Triclinic InGa3S2Te4 from first principles

InGa3S2Te4 was derived from Ga2STe2 (Cc) by replacing 25% of the Ga by In in an ordered pattern.

Structure relaxed by r2SCAN in our DFT code. Also run on that structure: the hybrid HSE06 (VASP). Relaxed separately: PBEsol (our DFT code).

Computing times, on virtual CPUs of a shared AMD EPYC server
Method | k-points | One run
r2SCAN (our DFT code) | 5×5×4 | 3.1 min on 1 CPU
PBEsol (our DFT code) | 5×5×4 | 1.9 min on 1 CPU
TASK (GPAW) | 5×5×4 | not given
HSE06 (VASP) | 3×3×2 | not given
One run is the wall time to compute the 10-atom cell from scratch, at fixed geometry with those k-points, plus any analysis of its bands, orbitals and charges, which differs between methods.

Spin-orbit coupling is left out of the properties listed below, though the crystal holds Te. The formation energy's elemental references include the S8 molecule.

Band gap (eV): r2SCAN gives 1.80, HSE06 gives 2.25, PBEsol gives 1.21
Formation energy (eV/atom): r2SCAN gives −0.526, PBEsol gives −0.378
Volume per atom (Å³): r2SCAN gives 30.57, PBEsol gives 29.18
Mean static permittivity: r2SCAN gives 11.7

In r2SCAN the gap is direct; the valence edge is mainly Te p and S p.

At 0 K, r2SCAN finds no imaginary vibration at the zone centre. Its r2SCAN energy of mixing from Ga2STe2 and In2STe2 in the Cc structure is +4 meV/atom.

data_InGa3S2Te4
_symmetry_space_group_name_H-M 'P1'
_symmetry_Int_Tables_number 1
_cell_length_a 7.089
_cell_length_b 7.11
_cell_length_c 8.044
_cell_angle_alpha 90.93
_cell_angle_beta 115.85
_cell_angle_gamma 118.95
loop_
_atom_site_label
_atom_site_fract_x
_atom_site_fract_y
_atom_site_fract_z
S1 0.5235 0.2502 0.6045
S2 0.8187 0.7173 0.1226
In1 0.055 0.0002 0.007
Ga1 0.4509 0.5108 0.4991
Ga2 0.7426 0.2025 0.4949
Ga3 0.4573 0.6907 0.0041
Te1 0.5335 0.0926 0.1127
Te2 0.1909 0.5867 0.6201
Te3 0.1533 0.4288 0.1231
Te4 0.8634 0.9071 0.6034